Hf2TiVO8 (P-42m)

This crystal was built from HfZrO4 (Pban; itself made from ZrO2 by substitution) by replacing 50% of the Zr by Ti in an ordered pattern, then replacing Zr by V.

Method
PBE: plane-wave DFT (VASP), gave the structure
PBEsol+U: local-orbital DFT (SIESTA; U = 2.5 eV on Ti 3d, U = 3.5 eV on V 3d), at the PBE geometry
MACE-MPA-0: machine-learned potential, relaxed for itself
PBEsol: plane-wave DFT (Quantum ESPRESSO), at the PBE geometry

Computing times, on virtual CPUs of a shared server
Method | k-points | One run
PBE (VASP) | 5×5×5 | not given
PBEsol (Quantum ESPRESSO) | 5×5×5 | 7.1 min on 2 CPUs
PBEsol+U (SIESTA) | 5×5×5 | not given
MACE-MPA-0 | n/a | under 1 s on 1 CPU
One run is the wall time to compute the 12-atom cell from scratch, at fixed geometry with those k-points, plus any analysis of its bands, orbitals and charges, which differs between methods.

A machine-learned potential finds that this structure, once disturbed, distorts and gains at least 31 meV per atom. The spins were started parallel, and another order may lie lower.

Structure
The crystal is tetragonal, P-42m (No. 111), with a = 5.088 Å, c = 4.878 Å. Its sites are O 4n (0.311, 0.689, 0.257), 4n (0.192, 0.192, 0.259); Ti 1a (0, 0, 0); V 1d (1/2, 1/2, 0); Hf 2f (0, 1/2, 1/2). Hf has 8 O at 2.19 to 2.20 Å; Ti has 4 O at 1.87 Å; V has 4 O at 1.85 Å.

Properties
Property | Method and value
Band gap (eV) | PBE gives 0.16, PBEsol+U gives 1.75, PBEsol gives 0.00
Formation energy (eV/atom) | PBE gives −3.076
Spin moment per atom (μB) | PBE gives 0.08, PBEsol+U gives 0.08, PBEsol gives 0.08
Volume per atom (Å³) | PBE gives 10.52, MACE-MPA-0 gives 10.55

The PBE gap is so narrow that the bands may be crossed or inverted.

Stability
At 0 K, MACE-MPA-0 finds it unstable, with imaginary vibration at the zone centre (down to 48i cm⁻¹).